Relaxed structures: TaNbMo2

In TaNbMo2, every Ta atom was replaced by Ti or W. Each began in the structure of TaNbMo2, and the atoms and the lattice relaxed within its symmetry.

TiNbMo2 (C2/m), relaxed in PBEsol (VASP):
{"group": "C2/m", "cell": {"a": 5.565, "b": 8.74, "c": 2.792, "beta": 111.03}, "sites": [["Mo", "4e", 0.25, 0.25, 0], ["Nb", "2c", 0, 0, 0.5], ["Ti", "2d", 0, 0.5, 0.5]]}

WNbMo2 (C2/m), held on the lattice of TaNbMo2, relaxed in PBEsol (VASP):
{"group": "C2/m", "cell": {"a": 5.574, "b": 8.914, "c": 2.8, "beta": 110.15}, "sites": [["Mo", "4e", 0.25, 0.25, 0], ["Nb", "2c", 0, 0, 0.5], ["W", "2d", 0, 0.5, 0.5]]}
